Relaxed structures: Ag8In2Sn

One point defect at a time was put into Ag8In2Sn: In vacancy; Sn-on-In antisite. The perfect cell has 33 atoms. Its lattice was held, and the atoms relaxed.

Ag8In2Sn (P-1), relaxed in r2SCAN:
{"group": "P-1", "cell": {"a": 4.23, "b": 6.668, "c": 7.866, "alpha": 74.91, "beta": 74.4, "gamma": 90.0}, "sites": [["Ag", "2i", 0.0896, 0.4538, 0.8213], ["Ag", "2i", 0.1805, 0.9127, 0.6389], ["Ag", "2i", 0.3606, 0.8128, 0.2781], ["Ag", "2i", 0.4569, 0.2754, 0.0871], ["In", "2i", 0.2786, 0.3538, 0.4433], ["Sn", "1a", 0, 0, 0]]}

Ag8In2Sn (P-1), relaxed in PBEsol:
{"group": "P-1", "cell": {"a": 4.18, "b": 6.604, "c": 7.771, "alpha": 74.69, "beta": 74.4, "gamma": 90.0}, "sites": [["Ag", "2i", 0.0897, 0.4538, 0.8207], ["Ag", "2i", 0.1802, 0.9119, 0.6395], ["Ag", "2i", 0.3606, 0.8131, 0.2784], ["Ag", "2i", 0.4572, 0.2752, 0.0862], ["In", "2i", 0.2785, 0.3527, 0.4433], ["Sn", "1a", 0, 0, 0]]}

A neutral In vacancy in Ag8In2Sn (P-1), 33-atom cell, relaxed in r2SCAN:
32
Lattice="1.8186 -4.23 -6.4156 -5.7579 2.115 -6.435 7.5765 6.3451 0.0194" pbc="T T T"
Ag -2.16 -0.015 -11.64
Ag 2.482 2.087 -11.065
In -0.36 2.083 -10.579
Ag 4.165 4.229 -9.921
Ag 1.221 -0.043 -9.345
Ag 1.269 4.224 -9.334
In 5.874 2.19 -8.755
In -1.698 -0.069 -8.745
Ag 2.986 2.103 -8.19
Ag 3.01 6.344 -8.178
Ag 0.073 -2.129 -7.643
Ag 0.024 2.122 -7.591
Ag 4.729 0.03 -6.986
Ag 4.752 4.229 -6.989
Ag -2.84 2.097 -6.947
Sn 1.792 0.023 -6.422
Sn -5.703 2.113 -6.407
Sn 1.82 4.201 -6.417
Ag 6.532 2.108 -5.852
Ag -1.113 0.072 -5.824
Ag -1.122 4.164 -5.813
Ag 3.607 2.12 -5.2
Ag 3.615 6.366 -5.206
Ag 0.662 -2.097 -4.636
Ag 0.539 2.119 -4.615
In 5.405 4.263 -4.15
Ag 2.328 0.019 -3.504
Ag 2.316 4.211 -3.498
Ag -0.553 0.038 -2.922
In 3.994 2.117 -2.235
Ag 1.135 2.127 -1.78
Ag 5.833 4.232 -1.183

A neutral In vacancy in Ag8In2Sn (P-1), 33-atom cell, relaxed in PBEsol:
32
Lattice="1.8117 -4.1804 -6.3504 -5.6734 2.0902 -6.3519 7.485 6.2706 0.0015" pbc="T T T"
Ag -2.108 -0.02 -11.516
Ag 2.476 2.062 -10.952
In -0.333 2.061 -10.473
Ag 4.127 4.179 -9.833
Ag 1.234 -0.04 -9.242
Ag 1.269 4.176 -9.234
In -1.654 -0.084 -8.654
In 5.831 2.181 -8.676
Ag 2.967 2.083 -8.109
Ag 2.988 6.267 -8.099
Ag 0.098 -2.099 -7.538
Ag 0.046 2.09 -7.517
Ag 4.685 0.033 -6.927
Ag -2.79 2.068 -6.867
Ag 4.698 4.182 -6.923
Sn 1.792 0.023 -6.348
Sn -5.626 2.085 -6.338
Sn 1.805 4.155 -6.346
Ag -1.082 0.066 -5.762
Ag 6.463 2.087 -5.803
Ag -1.092 4.111 -5.743
Ag 3.58 6.293 -5.162
Ag 3.569 2.095 -5.15
Ag 0.667 -2.069 -4.588
Ag 0.554 2.092 -4.566
In 5.349 4.21 -4.122
Ag 2.319 0.014 -3.463
Ag 2.309 4.168 -3.466
Ag -0.543 0.038 -2.89
In 3.952 2.091 -2.21
Ag 1.131 2.102 -1.759
Ag 5.759 4.185 -1.181

A neutral Sn-on-In antisite in Ag8In2Sn (P-1), 33-atom cell, relaxed in r2SCAN:
33
Lattice="1.8186 -4.23 -6.4156 -5.7579 2.115 -6.435 7.5765 6.3451 0.0194" pbc="T T T"
Ag -2.184 0.01 -11.639
Ag 2.477 2.119 -11.068
In -0.366 2.115 -10.57
Ag 4.149 4.232 -9.908
Ag 1.306 0.013 -9.329
Ag 1.28 4.235 -9.335
In -1.757 0.007 -8.687
In 5.815 2.109 -8.674
Ag 2.98 2.123 -8.184
Ag 2.978 6.342 -8.176
Ag 0.06 -2.116 -7.608
Ag 0.053 2.116 -7.632
Ag 4.712 -0.005 -6.963
Ag -2.869 2.124 -6.998
Ag 4.715 4.229 -6.971
Sn 1.822 0.005 -6.418
Sn 9.387 2.114 -6.395
Sn 1.817 4.227 -6.42
Ag -1.071 -0.009 -5.869
Ag -1.07 4.239 -5.869
Ag 6.494 2.113 -5.845
Ag 3.586 2.113 -5.21
Ag 3.577 6.334 -5.215
Ag 0.672 2.111 -4.656
Ag 0.654 -2.12 -4.647
Sn -2.178 2.114 -4.151
In 5.385 4.227 -4.136
Ag 2.349 -0.001 -3.501
Ag 2.349 4.226 -3.501
Ag -0.516 -0.015 -2.909
In 4.008 2.117 -2.263
Ag 1.17 2.115 -1.758
Ag 5.806 4.233 -1.189

A neutral Sn-on-In antisite in Ag8In2Sn (P-1), 33-atom cell, relaxed in PBEsol:
33
Lattice="1.8117 -4.1804 -6.3504 -5.6734 2.0902 -6.3519 7.485 6.2706 0.0015" pbc="T T T"
Ag -2.125 0.01 -11.513
Ag 2.482 2.095 -10.955
In -0.334 2.09 -10.461
Ag 4.132 4.182 -9.81
Ag 1.305 0.011 -9.231
Ag 1.284 4.184 -9.236
In -1.719 0.008 -8.583
In 5.762 2.081 -8.585
Ag 2.954 2.097 -8.098
Ag 2.953 6.268 -8.092
Ag 0.071 -2.092 -7.528
Ag 0.065 2.093 -7.544
Ag 4.668 -0.004 -6.905
Ag -2.82 2.098 -6.923
Ag 4.674 4.179 -6.912
Sn 1.813 0.002 -6.354
Sn 1.812 4.178 -6.354
Sn 9.292 2.091 -6.347
Ag -1.043 -0.007 -5.795
Ag 6.434 2.088 -5.789
Ag -1.042 4.188 -5.796
Ag 3.559 2.088 -5.165
Ag 3.551 6.26 -5.168
Ag 0.666 -2.096 -4.6
Ag 0.681 2.087 -4.611
Sn -2.14 2.09 -4.112
In 5.333 4.179 -4.109
Ag 2.331 0 -3.471
Ag 2.332 4.176 -3.468
Ag -0.509 -0.013 -2.877
In 3.961 2.092 -2.243
Ag 1.149 2.091 -1.744
Ag 5.737 4.182 -1.185
